Relaxed structures: Y2Pt3PdAl2

A uniaxial stress strained Y2Pt3PdAl2 along [0001]. Positive strain is tensile. The atoms and the rest of the lattice relaxed, so that the only stress is the imposed one.

Y2Pt3PdAl2 (P3m1), relaxed in PBEsol (VASP):
{"group": "P3m1", "cell": {"a": 4.306, "c": 9.082}, "sites": [["Al", "1c", "2/3", "1/3", 0.2498], ["Al", "1c", "2/3", "1/3", 0.7557], ["Pd", "1a", 0, 0, 0.666], ["Pt", "1a", 0, 0, 0.3333], ["Pt", "1b", "1/3", "2/3", 0.1664], ["Pt", "1b", "1/3", "2/3", 0.8273], ["Y", "1a", 0, 0, 0.9998], ["Y", "1b", "1/3", "2/3", 0.497]]}

Y2Pt3PdAl2 (P3m1), relaxed in vdW-DF2 (VASP):
{"group": "P3m1", "cell": {"a": 4.426, "c": 9.602}, "sites": [["Al", "1c", "2/3", "1/3", 0.2491], ["Al", "1c", "2/3", "1/3", 0.7565], ["Pd", "1a", 0, 0, 0.6632], ["Pt", "1a", 0, 0, 0.3384], ["Pt", "1b", "1/3", "2/3", 0.1639], ["Pt", "1b", "1/3", "2/3", 0.8277], ["Y", "1a", 0, 0, 0], ["Y", "1b", "1/3", "2/3", 0.4964]]}

Y2Pt3PdAl2 (P3m1), -0.5% uniaxial strain along [0001], relaxed in r2SCAN (VASP):
{"group": "P3m1", "cell": {"a": 4.323, "c": 9.208}, "sites": [["Al", "1c", "2/3", "1/3", 0.2497], ["Al", "1c", "2/3", "1/3", 0.7563], ["Pd", "1a", 0, 0, 0.6668], ["Pt", "1a", 0, 0, 0.3326], ["Pt", "1b", "1/3", "2/3", 0.1678], ["Pt", "1b", "1/3", "2/3", 0.8255], ["Y", "1a", 0, 0, 0], ["Y", "1b", "1/3", "2/3", 0.4965]]}

Y2Pt3PdAl2 (P3m1), -0.5% uniaxial strain along [0001], relaxed in PBEsol (VASP):
{"group": "P3m1", "cell": {"a": 4.313, "c": 9.036}, "sites": [["Al", "1c", "2/3", "1/3", 0.2498], ["Al", "1c", "2/3", "1/3", 0.7556], ["Pd", "1a", 0, 0, 0.666], ["Pt", "1a", 0, 0, 0.3333], ["Pt", "1b", "1/3", "2/3", 0.1663], ["Pt", "1b", "1/3", "2/3", 0.8275], ["Y", "1a", 0, 0, 0.9998], ["Y", "1b", "1/3", "2/3", 0.4971]]}

Y2Pt3PdAl2 (P3m1), -0.5% uniaxial strain along [0001], relaxed in vdW-DF2 (VASP):
{"group": "P3m1", "cell": {"a": 4.432, "c": 9.556}, "sites": [["Al", "1c", "2/3", "1/3", 0.2492], ["Al", "1c", "2/3", "1/3", 0.7565], ["Pd", "1a", 0, 0, 0.6633], ["Pt", "1a", 0, 0, 0.3381], ["Pt", "1b", "1/3", "2/3", 0.1639], ["Pt", "1b", "1/3", "2/3", 0.8277], ["Y", "1a", 0, 0, 0], ["Y", "1b", "1/3", "2/3", 0.4965]]}

Y2Pt3PdAl2 (P3m1), -1% uniaxial strain along [0001], relaxed in r2SCAN (VASP):
{"group": "P3m1", "cell": {"a": 4.329, "c": 9.161}, "sites": [["Al", "1c", "2/3", "1/3", 0.2498], ["Al", "1c", "2/3", "1/3", 0.7562], ["Pd", "1a", 0, 0, 0.6668], ["Pt", "1a", 0, 0, 0.3326], ["Pt", "1b", "1/3", "2/3", 0.1677], ["Pt", "1b", "1/3", "2/3", 0.8257], ["Y", "1a", 0, 0, 0], ["Y", "1b", "1/3", "2/3", 0.4966]]}

Y2Pt3PdAl2 (P3m1), -1% uniaxial strain along [0001], relaxed in PBEsol (VASP):
{"group": "P3m1", "cell": {"a": 4.319, "c": 8.991}, "sites": [["Al", "1c", "2/3", "1/3", 0.2499], ["Al", "1c", "2/3", "1/3", 0.7556], ["Pd", "1a", 0, 0, 0.666], ["Pt", "1a", 0, 0, 0.3332], ["Pt", "1b", "1/3", "2/3", 0.1662], ["Pt", "1b", "1/3", "2/3", 0.8276], ["Y", "1a", 0, 0, 0.9997], ["Y", "1b", "1/3", "2/3", 0.4971]]}

Y2Pt3PdAl2 (P3m1), -1% uniaxial strain along [0001], relaxed in vdW-DF2 (VASP):
{"group": "P3m1", "cell": {"a": 4.439, "c": 9.508}, "sites": [["Al", "1c", "2/3", "1/3", 0.2492], ["Al", "1c", "2/3", "1/3", 0.7565], ["Pd", "1a", 0, 0, 0.6635], ["Pt", "1a", 0, 0, 0.3379], ["Pt", "1b", "1/3", "2/3", 0.1639], ["Pt", "1b", "1/3", "2/3", 0.8277], ["Y", "1a", 0, 0, 0], ["Y", "1b", "1/3", "2/3", 0.4965]]}

Y2Pt3PdAl2 (P3m1), -1.5% uniaxial strain along [0001], relaxed in r2SCAN (VASP):
{"group": "P3m1", "cell": {"a": 4.335, "c": 9.115}, "sites": [["Al", "1c", "2/3", "1/3", 0.2498], ["Al", "1c", "2/3", "1/3", 0.7562], ["Pd", "1a", 0, 0, 0.6668], ["Pt", "1a", 0, 0, 0.3325], ["Pt", "1b", "1/3", "2/3", 0.1675], ["Pt", "1b", "1/3", "2/3", 0.8258], ["Y", "1a", 0, 0, 0.9999], ["Y", "1b", "1/3", "2/3", 0.4967]]}

Y2Pt3PdAl2 (P3m1), -1.5% uniaxial strain along [0001], relaxed in PBEsol (VASP):
{"group": "P3m1", "cell": {"a": 4.325, "c": 8.945}, "sites": [["Al", "1c", "2/3", "1/3", 0.2499], ["Al", "1c", "2/3", "1/3", 0.7556], ["Pd", "1a", 0, 0, 0.666], ["Pt", "1a", 0, 0, 0.3332], ["Pt", "1b", "1/3", "2/3", 0.166], ["Pt", "1b", "1/3", "2/3", 0.8277], ["Y", "1a", 0, 0, 0.9997], ["Y", "1b", "1/3", "2/3", 0.4972]]}

Y2Pt3PdAl2 (P3m1), -1.5% uniaxial strain along [0001], relaxed in vdW-DF2 (VASP):
{"group": "P3m1", "cell": {"a": 4.446, "c": 9.46}, "sites": [["Al", "1c", "2/3", "1/3", 0.2493], ["Al", "1c", "2/3", "1/3", 0.7564], ["Pd", "1a", 0, 0, 0.6637], ["Pt", "1a", 0, 0, 0.3377], ["Pt", "1b", "1/3", "2/3", 0.1639], ["Pt", "1b", "1/3", "2/3", 0.8278], ["Y", "1a", 0, 0, 0], ["Y", "1b", "1/3", "2/3", 0.4966]]}

Y2Pt3PdAl2 (P3m1), -1.5% uniaxial strain along [0001], other dimensions held, relaxed in r2SCAN (VASP):
{"group": "P3m1", "cell": {"a": 4.317, "c": 9.115}, "sites": [["Al", "1c", "2/3", "1/3", 0.2498], ["Al", "1c", "2/3", "1/3", 0.7561], ["Pd", "1a", 0, 0, 0.6663], ["Pt", "1a", 0, 0, 0.3329], ["Pt", "1b", "1/3", "2/3", 0.1671], ["Pt", "1b", "1/3", "2/3", 0.8263], ["Y", "1a", 0, 0, 0.9999], ["Y", "1b", "1/3", "2/3", 0.4968]]}

Y2Pt3PdAl2 (P3m1), -1.5% uniaxial strain along [0001], other dimensions held, relaxed in PBEsol (VASP):
{"group": "P3m1", "cell": {"a": 4.306, "c": 8.945}, "sites": [["Al", "1c", "2/3", "1/3", 0.2499], ["Al", "1c", "2/3", "1/3", 0.7554], ["Pd", "1a", 0, 0, 0.6656], ["Pt", "1a", 0, 0, 0.3336], ["Pt", "1b", "1/3", "2/3", 0.1657], ["Pt", "1b", "1/3", "2/3", 0.8281], ["Y", "1a", 0, 0, 0.9996], ["Y", "1b", "1/3", "2/3", 0.4973]]}

Y2Pt3PdAl2 (P3m1), -1.5% uniaxial strain along [0001], other dimensions held, relaxed in vdW-DF2 (VASP):
{"group": "P3m1", "cell": {"a": 4.425, "c": 9.46}, "sites": [["Al", "1c", "2/3", "1/3", 0.2494], ["Al", "1c", "2/3", "1/3", 0.7562], ["Pd", "1a", 0, 0, 0.6633], ["Pt", "1a", 0, 0, 0.3379], ["Pt", "1b", "1/3", "2/3", 0.1637], ["Pt", "1b", "1/3", "2/3", 0.8281], ["Y", "1a", 0, 0, 0.9999], ["Y", "1b", "1/3", "2/3", 0.4968]]}
